Relaxed structures: Cd2HgS2Te

Films of Cd2HgS2Te with (11-20) faces were cut to different thicknesses. Each has the bulk's composition, and bare surfaces. Indices refer to the conventional cell of the ordered crystal (P3m1). The in-plane lattice was held at the bulk's, and all atoms relaxed.

The (11-20) surface of Cd2HgS2Te (P3m1), 4.3 Å film, relaxed in r2SCAN (VASP):
12
Lattice="10.631 0 0 0 7.4847 0 0 0 15.1409" pbc="T T F"
Te 4.539 6.443 5.962
S 0.988 1.484 6.454
S 8.148 3.865 6.499
Cd 7.021 5.993 7.152
Hg 3.36 1.129 7.256
Cd 10.495 3.54 7.28
Hg 3.36 4.871 7.885
Cd 10.495 7.283 7.861
Cd 7.021 2.25 7.989
S 8.148 0.123 8.642
S 0.988 5.227 8.686
Te 4.539 2.7 9.179

The (11-20) surface of Cd2HgS2Te (P3m1), 4.3 Å film, relaxed in PBEsol (GPAW):
12
Lattice="10.5378 0 0 0 7.3972 0 0 0 15.1409" pbc="T T F"
Te 4.513 6.357 5.98
S 0.968 1.467 6.455
S 8.077 3.822 6.493
Hg 3.325 1.112 7.249
Cd 6.968 5.929 7.159
Cd 10.396 3.504 7.28
Hg 3.325 4.81 7.892
Cd 10.396 7.203 7.861
Cd 6.968 2.231 7.982
S 8.077 0.124 8.648
S 0.968 5.165 8.686
Te 4.513 2.659 9.161

The (11-20) surface of Cd2HgS2Te (P3m1), 6.4 Å film, relaxed in r2SCAN (VASP):
18
Lattice="10.631 0 0 0 7.4847 0 0 0 17.2819" pbc="T T F"
Te 4.442 6.154 6.039
S 0.734 1.326 6.469
S 8.131 3.83 6.5
Hg 3.168 0.989 6.789
Cd 7.08 6.041 6.928
Cd 10.551 3.611 7.004
Cd 0.056 0.126 8.641
S 8.091 0.124 8.641
Te 4.536 2.578 8.641
Cd 7.38 2.636 8.641
S 1.008 5.199 8.641
Hg 3.739 5.314 8.641
Cd 10.551 3.611 10.277
Cd 7.08 6.041 10.354
Hg 3.168 0.989 10.493
S 0.734 1.326 10.813
S 8.131 3.83 10.782
Te 4.442 6.154 11.243

The (11-20) surface of Cd2HgS2Te (P3m1), 6.4 Å film, relaxed in PBEsol (GPAW):
18
Lattice="10.5378 0 0 0 7.3972 0 0 0 17.2819" pbc="T T F"
Te 4.416 6.074 6.066
S 0.73 1.308 6.483
S 8.056 3.782 6.512
Hg 3.155 0.979 6.814
Cd 10.445 3.558 7.039
Cd 7.014 5.969 6.966
Cd 0.058 0.142 8.641
S 8.03 0.133 8.641
Te 4.514 2.56 8.641
Cd 7.322 2.614 8.641
S 0.991 5.147 8.641
Hg 3.661 5.244 8.641
Cd 10.445 3.558 10.243
Cd 7.014 5.969 10.316
Hg 3.155 0.979 10.467
S 0.73 1.308 10.799
S 8.056 3.782 10.77
Te 4.416 6.074 11.216

The (11-20) surface of Cd2HgS2Te (P3m1), 8.6 Å film, relaxed in r2SCAN (VASP):
24
Lattice="10.631 0 0 0 7.4847 0 0 0 19.4228" pbc="T T F"
Te 4.526 6.264 5.856
S 0.774 1.323 6.465
S 8.092 3.823 6.511
Hg 3.212 0.975 6.888
Cd 7.039 6.014 7.082
Cd 10.469 3.521 7.154
Hg 3.482 5.12 8.164
Cd 0.068 0.076 8.54
Cd 7.3 2.534 8.519
S 8.117 0.082 8.741
S 0.913 5.13 8.735
Te 4.477 2.562 8.77
S 0.913 1.388 10.688
S 8.117 3.825 10.682
Te 4.477 6.305 10.653
Cd 0.068 3.818 10.883
Cd 7.3 6.277 10.903
Hg 3.482 1.377 11.259
Cd 7.039 2.272 12.341
Cd 10.469 7.263 12.269
Hg 3.212 4.717 12.535
S 8.092 0.081 12.912
S 0.774 5.065 12.958
Te 4.526 2.521 13.567

The (11-20) surface of Cd2HgS2Te (P3m1), 8.6 Å film, relaxed in PBEsol (GPAW):
24
Lattice="10.5378 0 0 0 7.3972 0 0 0 19.4228" pbc="T T F"
Te 4.503 6.172 5.896
S 0.76 1.307 6.497
S 8.018 3.771 6.544
Hg 3.183 0.948 6.911
Cd 6.977 5.941 7.123
Cd 10.367 3.476 7.204
Hg 3.452 5.08 8.211
Cd 7.235 2.509 8.544
Cd 0.063 0.083 8.559
S 0.906 5.078 8.748
S 8.048 0.087 8.753
Te 4.446 2.533 8.771
S 0.906 1.38 10.674
S 8.048 3.786 10.67
Te 4.446 6.231 10.652
Cd 0.063 3.782 10.864
Cd 7.235 6.207 10.879
Hg 3.452 1.382 11.212
Cd 10.367 7.174 12.219
Cd 6.977 2.242 12.3
Hg 3.183 4.646 12.512
S 8.018 0.073 12.878
S 0.76 5.006 12.926
Te 4.503 2.474 13.527
